Relaxed structures: ZrSnS2Te2

In ZrSnS2Te2, one Sn atom in 8 (next to 6 Te) was replaced by Fe, Sb or W. All runs used one cell of 48 atoms, in which the atoms and the lattice relaxed.

ZrSnS2Te2 (P3m1), relaxed in r2SCAN+rVV10:
{"group": "P3m1", "cell": {"a": 3.838, "c": 25.677}, "sites": [["S", "1b", "1/3", "2/3", 0.3674], ["S", "1b", "1/3", "2/3", 0.8668], ["S", "1c", "2/3", "1/3", 0.2576], ["S", "1c", "2/3", "1/3", 0.7601], ["Sn", "1a", 0, 0, 0.3124], ["Sn", "1b", "1/3", "2/3", 0.5597], ["Te", "1a", 0, 0, 0.1361], ["Te", "1a", 0, 0, 0.632], ["Te", "1c", "2/3", "1/3", 0.4874], ["Te", "1c", "2/3", "1/3", 0.9924], ["Zr", "1a", 0, 0, 0.8135], ["Zr", "1b", "1/3", "2/3", 0.0645]]}

Fe substituting for Sn (next to 6 Te) in ZrSnS2Te2 (P3m1), 1 in 8, spin-polarized, relaxed in rVV10:
{"group": "P3m1", "cell": {"a": 7.732, "c": 25.461}, "sites": [["Fe", "1a", 0, 0, 0.441], ["S", "1a", 0, 0, 0.1334], ["S", "1a", 0, 0, 0.6284], ["S", "1c", "2/3", "1/3", 0.2429], ["S", "1c", "2/3", "1/3", 0.7431], ["S", "3d", 0.0022, 0.5011, 0.6285], ["S", "3d", 0.1659, 0.3318, 0.7436], ["S", "3d", 0.1667, 0.3334, 0.2419], ["S", "3d", 0.5004, 0.0007, 0.1333], ["Sn", "1b", "1/3", "2/3", 0.6867], ["Sn", "3d", 0.0003, 0.5001, 0.4405], ["Sn", "3d", 0.3334, 0.1667, 0.6858], ["Te", "1b", "1/3", "2/3", 0.362], ["Te", "1b", "1/3", "2/3", 0.8619], ["Te", "1c", "2/3", "1/3", 0.0094], ["Te", "1c", "2/3", "1/3", 0.5196], ["Te", "3d", 0.1495, 0.2989, 0.5097], ["Te", "3d", 0.1666, 0.3333, 0.0093], ["Te", "3d", 0.2976, 0.1488, 0.372], ["Te", "3d", 0.3334, 0.1667, 0.8619], ["Zr", "1a", 0, 0, 0.9353], ["Zr", "1b", "1/3", "2/3", 0.1871], ["Zr", "3d", 0.3331, 0.1665, 0.188], ["Zr", "3d", 0.5, 0, 0.9354]]}

Sb substituting for Sn (next to 6 Te) in ZrSnS2Te2 (P3m1), 1 in 8, relaxed in r2SCAN+rVV10:
{"group": "P3m1", "cell": {"a": 7.667, "c": 25.74}, "sites": [["S", "1a", 0, 0, 0.1327], ["S", "1a", 0, 0, 0.6332], ["S", "1c", "2/3", "1/3", 0.239], ["S", "1c", "2/3", "1/3", 0.7429], ["S", "3d", 0.0004, 0.5002, 0.1328], ["S", "3d", 0.0008, 0.5004, 0.6332], ["S", "3d", 0.1665, 0.3329, 0.2393], ["S", "3d", 0.1672, 0.3344, 0.7428], ["Sb", "1a", 0, 0, 0.4397], ["Sn", "1b", "1/3", "2/3", 0.688], ["Sn", "3d", 0, 0.5, 0.4407], ["Sn", "3d", 0.3333, 0.1667, 0.6881], ["Te", "1b", "1/3", "2/3", 0.3679], ["Te", "1b", "1/3", "2/3", 0.8639], ["Te", "1c", "2/3", "1/3", 0.0074], ["Te", "1c", "2/3", "1/3", 0.5135], ["Te", "3d", 0.1667, 0.3334, 0.0074], ["Te", "3d", 0.1678, 0.3355, 0.514], ["Te", "3d", 0.3333, 0.1667, 0.8639], ["Te", "3d", 0.3387, 0.1694, 0.3668], ["Zr", "1a", 0, 0, 0.9354], ["Zr", "1b", "1/3", "2/3", 0.1863], ["Zr", "3d", 0, 0.5, 0.9354], ["Zr", "3d", 0.3334, 0.1667, 0.1858]]}

Sb substituting for Sn (next to 6 Te) in ZrSnS2Te2 (P3m1), 1 in 8, relaxed in rVV10:
{"group": "P3m1", "cell": {"a": 7.756, "c": 25.666}, "sites": [["S", "1a", 0, 0, 0.1311], ["S", "1a", 0, 0, 0.6316], ["S", "1c", "2/3", "1/3", 0.2385], ["S", "1c", "2/3", "1/3", 0.7454], ["S", "3d", 0.0005, 0.5003, 0.1313], ["S", "3d", 0.0014, 0.5007, 0.6317], ["S", "3d", 0.1664, 0.3328, 0.2389], ["S", "3d", 0.1674, 0.3348, 0.7455], ["Sb", "1a", 0, 0, 0.4399], ["Sn", "1b", "1/3", "2/3", 0.6887], ["Sn", "3d", 0.0004, 0.5002, 0.4415], ["Sn", "3d", 0.3334, 0.1667, 0.6887], ["Te", "1b", "1/3", "2/3", 0.3643], ["Te", "1b", "1/3", "2/3", 0.8624], ["Te", "1c", "2/3", "1/3", 0.0083], ["Te", "1c", "2/3", "1/3", 0.5181], ["Te", "3d", 0.1663, 0.3325, 0.5185], ["Te", "3d", 0.1667, 0.3334, 0.0083], ["Te", "3d", 0.3333, 0.1667, 0.8624], ["Te", "3d", 0.3379, 0.1689, 0.3635], ["Zr", "1a", 0, 0, 0.9351], ["Zr", "1b", "1/3", "2/3", 0.1855], ["Zr", "3d", 0, 0.5, 0.9351], ["Zr", "3d", 0.3334, 0.1667, 0.1848]]}

W substituting for Sn (next to 6 Te) in ZrSnS2Te2 (P3m1), 1 in 8, relaxed in r2SCAN+rVV10:
{"group": "P3m1", "cell": {"a": 7.66, "c": 25.617}, "sites": [["S", "1a", 0, 0, 0.1341], ["S", "1a", 0, 0, 0.6317], ["S", "1c", "2/3", "1/3", 0.2414], ["S", "1c", "2/3", "1/3", 0.742], ["S", "3d", 0.0008, 0.5004, 0.1344], ["S", "3d", 0.0013, 0.5006, 0.632], ["S", "3d", 0.1658, 0.3317, 0.7423], ["S", "3d", 0.1661, 0.3322, 0.2416], ["Sn", "1b", "1/3", "2/3", 0.6876], ["Sn", "3d", 0.0012, 0.5006, 0.4407], ["Sn", "3d", 0.3335, 0.1667, 0.6869], ["Te", "1b", "1/3", "2/3", 0.3638], ["Te", "1b", "1/3", "2/3", 0.864], ["Te", "1c", "2/3", "1/3", 0.0085], ["Te", "1c", "2/3", "1/3", 0.5163], ["Te", "3d", 0.1533, 0.3066, 0.5071], ["Te", "3d", 0.1667, 0.3333, 0.0084], ["Te", "3d", 0.3179, 0.159, 0.3698], ["Te", "3d", 0.3334, 0.1667, 0.8641], ["W", "1a", 0, 0, 0.4333], ["Zr", "1a", 0, 0, 0.936], ["Zr", "1b", "1/3", "2/3", 0.1881], ["Zr", "3d", 0.3332, 0.1666, 0.1878], ["Zr", "3d", 0.5, 0, 0.9361]]}

W substituting for Sn (next to 6 Te) in ZrSnS2Te2 (P3m1), 1 in 8, relaxed in rVV10:
{"group": "P3m1", "cell": {"a": 7.763, "c": 25.454}, "sites": [["S", "1a", 0, 0, 0.133], ["S", "1a", 0, 0, 0.6293], ["S", "1c", "2/3", "1/3", 0.2417], ["S", "1c", "2/3", "1/3", 0.7439], ["S", "3d", 0.0009, 0.5004, 0.1334], ["S", "3d", 0.0015, 0.5008, 0.6297], ["S", "3d", 0.1654, 0.3308, 0.7443], ["S", "3d", 0.1659, 0.3318, 0.2418], ["Sn", "1b", "1/3", "2/3", 0.6876], ["Sn", "3d", 0.001, 0.5005, 0.4413], ["Sn", "3d", 0.3336, 0.1668, 0.6868], ["Te", "1b", "1/3", "2/3", 0.3608], ["Te", "1b", "1/3", "2/3", 0.8624], ["Te", "1c", "2/3", "1/3", 0.0094], ["Te", "1c", "2/3", "1/3", 0.5214], ["Te", "3d", 0.1522, 0.3043, 0.5107], ["Te", "3d", 0.1667, 0.3333, 0.0094], ["Te", "3d", 0.315, 0.1575, 0.368], ["Te", "3d", 0.3334, 0.1667, 0.8624], ["W", "1a", 0, 0, 0.4346], ["Zr", "1a", 0, 0, 0.9356], ["Zr", "1b", "1/3", "2/3", 0.1876], ["Zr", "3d", 0.333, 0.1665, 0.1874], ["Zr", "3d", 0.5, 0, 0.9356]]}
